Relaxed structures: Sr2IrCu3Ga4

One point defect at a time was put into Sr2IrCu3Ga4: Cu vacancy (4-fold site); Cu-on-Ga antisite (site 3 of 3); Ga interstitial. The perfect cell has 30 atoms. Its lattice was held, and the atoms relaxed.

Sr2IrCu3Ga4 (P-4m2), relaxed in r2SCAN:
{"group": "P-4m2", "cell": {"a": 4.195, "c": 10.642}, "sites": [["Cu", "1b", 0.5, 0.5, 0], ["Cu", "2g", 0, 0.5, 0.3692], ["Ga", "1c", 0.5, 0.5, 0.5], ["Ga", "1d", 0, 0, 0.5], ["Ga", "2g", 0, 0.5, 0.1248], ["Ir", "1a", 0, 0, 0], ["Sr", "2g", 0, 0.5, 0.749]]}

Sr2IrCu3Ga4 (P-4m2), relaxed in PBEsol:
{"group": "P-4m2", "cell": {"a": 4.14, "c": 10.644}, "sites": [["Cu", "1b", 0.5, 0.5, 0], ["Cu", "2g", 0, 0.5, 0.3678], ["Ga", "1c", 0.5, 0.5, 0.5], ["Ga", "1d", 0, 0, 0.5], ["Ga", "2g", 0, 0.5, 0.1286], ["Ir", "1a", 0, 0, 0], ["Sr", "2g", 0, 0.5, 0.7479]]}

A neutral Cu vacancy (4-fold site) in Sr2IrCu3Ga4 (P-4m2), 30-atom cell, relaxed in r2SCAN:
{"group": "C222", "cell": {"a": 5.933, "b": 17.799, "c": 10.642}, "sites": [["Cu", "4g", 0, 0.1711, 0], ["Cu", "4k", 0.25, 0.25, 0.3814], ["Cu", "8l", 0.2465, 0.4197, 0.6382], ["Ga", "2c", 0, 0.5, 0.5], ["Ga", "2d", 0, 0, 0.5], ["Ga", "4h", 0, 0.1595, 0.5], ["Ga", "4h", 0, 0.3399, 0.5], ["Ga", "4k", 0.25, 0.25, 0.1415], ["Ga", "8l", 0.2361, 0.4148, 0.8915], ["Ir", "2a", 0, 0, 0], ["Ir", "4g", 0, 0.322, 0], ["Sr", "4k", 0.25, 0.25, 0.7388], ["Sr", "8l", 0.2448, 0.0813, 0.2424]]}

A neutral Cu vacancy (4-fold site) in Sr2IrCu3Ga4 (P-4m2), 30-atom cell, relaxed in PBEsol:
{"group": "C222", "cell": {"a": 5.854, "b": 17.563, "c": 10.644}, "sites": [["Cu", "4g", 0, 0.1698, 0], ["Cu", "4k", 0.25, 0.25, 0.3791], ["Cu", "8l", 0.2458, 0.4197, 0.6401], ["Ga", "2c", 0, 0.5, 0.5], ["Ga", "2d", 0, 0, 0.5], ["Ga", "4h", 0, 0.1603, 0.5], ["Ga", "4h", 0, 0.3392, 0.5], ["Ga", "4k", 0.25, 0.25, 0.1437], ["Ga", "8l", 0.2326, 0.4158, 0.8884], ["Ir", "2a", 0, 0, 0], ["Ir", "4g", 0, 0.3217, 0], ["Sr", "4k", 0.25, 0.25, 0.7393], ["Sr", "8l", 0.2426, 0.0817, 0.2438]]}

A neutral Cu-on-Ga antisite (site 3 of 3) in Sr2IrCu3Ga4 (P-4m2), 30-atom cell, relaxed in r2SCAN:
30
Lattice="4.1952 4.1952 0 -8.3905 4.1952 0 0 0 10.642" pbc="T T T"
Ir -4.195 4.195 0.024
Cu -2.098 6.293 0.018
Ga -6.329 4.227 1.301
Ga -2.061 4.164 1.301
Ga 2.098 4.195 1.373
Sr -4.209 2.121 2.609
Sr -4.181 6.27 2.609
Sr 0 2.098 2.736
Cu -6.28 4.176 3.923
Cu -2.111 4.214 3.923
Cu 2.098 4.195 3.96
Ga -2.194 2.116 5.327
Ga -4.195 4.195 5.338
Ga -0.021 4.291 5.311
Ga -6.197 6.274 5.327
Ga -4.175 8.295 5.311
Ga -2.098 6.293 5.354
Cu 0 2.098 6.527
Cu -4.229 2.13 6.792
Cu -4.162 6.261 6.792
Sr -6.307 4.214 8.03
Sr -2.083 4.176 8.03
Sr 2.098 4.195 7.968
Cu 0 2.098 9.073
Ga -4.238 6.335 9.412
Ga 0.043 6.251 9.412
Ir -0.051 0.116 10.626
Cu -1.952 2.065 10.619
Cu 1.952 2.13 10.619
Ir 0.051 4.079 10.626

A neutral Cu-on-Ga antisite (site 3 of 3) in Sr2IrCu3Ga4 (P-4m2), 30-atom cell, relaxed in PBEsol:
30
Lattice="4.1396 4.1396 0 -8.2792 4.1396 0 0 0 10.6437" pbc="T T T"
Ir -4.14 4.14 0.018
Cu -2.07 6.209 0.018
Ga -2.04 4.117 1.341
Ga -6.239 4.163 1.341
Ga 2.07 4.14 1.395
Sr -4.149 2.086 2.62
Sr -4.13 6.193 2.62
Sr 0 2.07 2.725
Cu -6.197 4.122 3.901
Cu 2.07 4.14 3.934
Cu -2.083 4.157 3.901
Ga -2.139 2.085 5.323
Ga -4.14 4.14 5.338
Ga -0.017 4.207 5.312
Ga -6.14 6.194 5.323
Ga -2.07 6.209 5.348
Ga -4.123 8.212 5.312
Cu 0 2.07 6.594
Cu -4.166 2.093 6.796
Cu -4.113 6.186 6.796
Sr -2.053 4.117 8.025
Sr 2.07 4.14 7.977
Sr -6.226 4.162 8.025
Cu 0 2.07 9.078
Ga -4.17 6.246 9.367
Ga 0.031 6.173 9.367
Ir -0.039 0.106 10.63
Cu -1.947 2.045 10.624
Cu 1.947 2.095 10.624
Ir 0.039 4.033 10.63

A neutral Ga interstitial in Sr2IrCu3Ga4 (P-4m2), 30-atom cell, relaxed in r2SCAN:
31
Lattice="4.1952 4.1952 0 -8.3905 4.1952 0 0 0 10.642" pbc="T T T"
Cu -2.087 6.279 0.009
Ir -4.151 3.839 0.096
Ir -0.033 4.501 0.09
Ir -8.324 4.179 0.199
Ga -2.088 4.161 1.384
Ga 2.131 4.389 1.612
Ga -6.309 3.788 1.765
Sr 0.123 2.118 2.632
Sr -4.32 6.166 2.691
Sr 0.044 6.233 2.879
Cu -2.074 4.149 3.879
Cu -6.277 4.099 4.147
Cu 2.114 4.203 4.059
Ga -1.977 2.156 5.325
Ga -0.049 4.091 5.335
Ga -4.098 4.219 5.345
Ga -2.171 6.135 5.339
Ga -4.197 8.384 5.335
Ga -6.303 6.276 5.357
Cu 0.012 6.257 6.558
Cu 0.036 2.103 6.819
Cu -4.214 6.261 6.771
Sr -6.313 4.106 7.76
Sr 2.14 4.278 7.753
Sr -2.097 4.171 8.035
Ga -0.009 6.273 9.064
Ga -4.177 6.272 9.384
Ga 0.015 2.185 9.464
Cu 2.049 3.218 10.269
Ga -6.14 5.202 10.509
Cu -2.119 2.016 10.631

A neutral Ga interstitial in Sr2IrCu3Ga4 (P-4m2), 30-atom cell, relaxed in PBEsol:
31
Lattice="4.1396 4.1396 0 -8.2792 4.1396 0 0 0 10.6437" pbc="T T T"
Cu -2.1 1.978 0.002
Cu -2.084 6.166 0.013
Ir -4.08 3.845 0.072
Ir -0.097 4.409 0.096
Ir -8.191 4.115 0.188
Ga -2.087 4.085 1.468
Ga 2.082 4.268 1.611
Ga -6.178 3.719 1.739
Sr 0.107 2.051 2.644
Sr -4.237 6.093 2.726
Sr 0.051 6.121 2.884
Cu -2.059 4.097 3.912
Cu 2.098 4.119 4.045
Cu -6.184 4.038 4.094
Ga -1.965 2.109 5.322
Ga -0.04 4.039 5.333
Ga -8.247 4.124 5.338
Ga -4.075 4.15 5.361
Ga -2.128 6.085 5.36
Ga -6.211 6.157 5.353
Cu 0.008 6.174 6.601
Cu 0.044 2.068 6.825
Cu -4.152 6.18 6.786
Sr 2.112 4.222 7.677
Sr -6.226 4.071 7.833
Sr -2.069 4.113 8.012
Ga 0 6.183 9.074
Ga -4.119 6.194 9.327
Ga 0 2.145 9.43
Cu 2.016 3.305 10.153
Ga -6.053 5.268 10.599
